Computed properties of ZrRhPdAl (F-43m)

ZrRhPdAl was modelled from ZrIrPdAl (F-43m) by replacing Ir by Rh.

Our DFT code relaxed the cell in r2SCAN, with our DFT code's soft PAW datasets, plane waves to 500 eV, Gaussian smearing of 0.1 eV. A copy was also relaxed with PBEsol (our DFT code).

Computing times, on virtual CPUs of a shared AMD EPYC server
Method | k-points | One run
r2SCAN (our DFT code) | 10×10×10 | 26 s on 1 CPU
PBEsol (our DFT code) | 10×10×10 | 18 s on 1 CPU
mBEEF (VASP) | 10×10×10 | not given
r2SCAN+D3(BJ)-ATM (our DFT code) | 10×10×10 | 19 s on 1 CPU
HSE06 (our DFT code) | 8×8×8 | 51 s on 2 CPUs
HSE03 (our DFT code) | 8×8×8 | 51 s on 2 CPUs
RPA@r2SCAN (VASP) | n/a | not given
One run is the wall time to compute the 4-atom cell from scratch, at fixed geometry with those k-points, plus any analysis of its bands, orbitals and charges, which differs between methods. The RPA's time for a cell covers about twenty starts of its program, on the primitive cell and several k-meshes, which count as one run.

A machine-learned potential finds that this structure, once disturbed, distorts and gains at least 5 meV per atom. The plasma energy is the unscreened one, from the bands' slopes on the Fermi surface, which was sampled on a fine grid of its own, and not on the k-mesh. It is not the plasmon's energy, which is shifted by transitions between bands. Among metals that have been measured, Drude fits to optical data mostly come within 10% of such values for simple and noble metals. They are up to about 40% lower for transition metals and their compounds, and lower still for strongly correlated ones. The product ρλ of resistivity and mean free path follows from the Fermi surface alone, which was sampled on a fine grid of its own, and not on the k-mesh. It assumes one mean free path λ for all electrons, and gives neither ρ nor λ by itself. The smaller it is, the less resistivity a thin film's or wire's surfaces add. As a guide to real films it is rough: among metals that have been measured, fits to resistivity against thickness match it for some, and are larger for most, at times tenfold.

The crystal is cubic (F-43m). Its primitive cell in fractional coordinates:
a, b, c = 4.5, 4.5, 4.5 Å; α, β, γ = 60°, 60°, 60°
Al 0.5 0.5 0.5
Zr 0 0 0
Pd 0.25 0.25 0.25
Rh 0.75 0.75 0.75

Property | Method and value
Formation energy (eV/atom) | r2SCAN gives −0.901, PBEsol gives −0.857
Volume per atom (Å³) | r2SCAN gives 16.10, PBEsol gives 15.84
Drude plasma energy (mean over directions), in eV | r2SCAN gives 4.31, PBEsol gives 4.20
Resistivity times mean free path, ρλ (mean over directions), in 10⁻¹⁶ Ω m² | r2SCAN gives 11.5, PBEsol gives 11.3

It has no band gap in r2SCAN. It has none in HSE06 or HSE03 either.

At 0 K, PBEsol finds no imaginary vibration at the zone centre. The RPA's numerical error is about 5 meV per atom in a crystal with a clear gap and 15 in one without, or at times three times that, so it doesn't resolve smaller differences. In RPA@r2SCAN (VASP), at the r2SCAN geometry, this crystal's formation energy from the elements is −0.878 eV/atom.